Crystal record: CaMg3CdO5 (Imm2)

This crystal was modelled from Mg4CdO5 (Immm; itself made from MgO by substitution) by replacing 25% of the Mg by Ca in an ordered pattern.

How was it computed?
We optimised the atoms and lattice with plane-wave PBEsol in VASP, keeping the symmetry. We then ran the hybrid HSE06@PBE (GPAW) on the result. For comparison we relaxed it with the machine-learned potential MACE-MPA-0.

Computing times, on virtual CPUs of a shared server
Method | k-points | One run
PBEsol (VASP) | 8×8×8 | not given
HSE06@PBE (GPAW) | 5×5×5 | 35 min on 8 CPUs
MACE-MPA-0 | n/a | under 1 s on 1 CPU
One run is the wall time to compute the 10-atom cell from scratch, at fixed geometry with those k-points, plus any analysis of its bands, orbitals and charges, which differs between methods.

The HSE06@PBE k-mesh misses a band edge, which was reached by a step of 0.11 eV along the PBEsol bands.

Where are the atoms?
{"space_group": "Imm2 (No. 44)", "abc_angstrom": [3.133, 4.514, 15.716], "angles": [90, 90, 90], "sites": [["O", "2b", 0, 0.5, 0.0015], ["O", "2b", 0, 0.5, 0.3867], ["O", "2b", 0.5, 0, 0.3121], ["O", "2b", 0, 0.5, 0.1984], ["O", "2b", 0.5, 0, 0.101], ["Ca", "2a", 0, 0, 0.2039], ["Mg", "2a", 0, 0, 0.5991], ["Mg", "2a", 0, 0, 0.3998], ["Mg", "2a", 0, 0, 0.8015], ["Cd", "2a", 0, 0, 0.9962]]}

What does the calculation predict?
Method | Band gap (eV) | Formation energy (eV/atom) | Volume per atom (Å³) | Bulk modulus (GPa)
PBEsol | 2.31 | −2.420 | 11.11 | n/a
HSE06@PBE | 3.89 | n/a | n/a | n/a
MACE-MPA-0 | n/a | −2.453 | 11.46 | 130

In PBEsol the gap is indirect; the valence edge is mainly O p; the conduction edge is mainly O s, Cd s and Mg s.

What is known of its stability?
At 0 K, MACE-MPA-0 finds no imaginary vibration in a supercell of 80 atoms. Its PBEsol energy of mixing from Mg4CdO5 and Ca4CdO5 in the Immm structure is +63 meV/atom.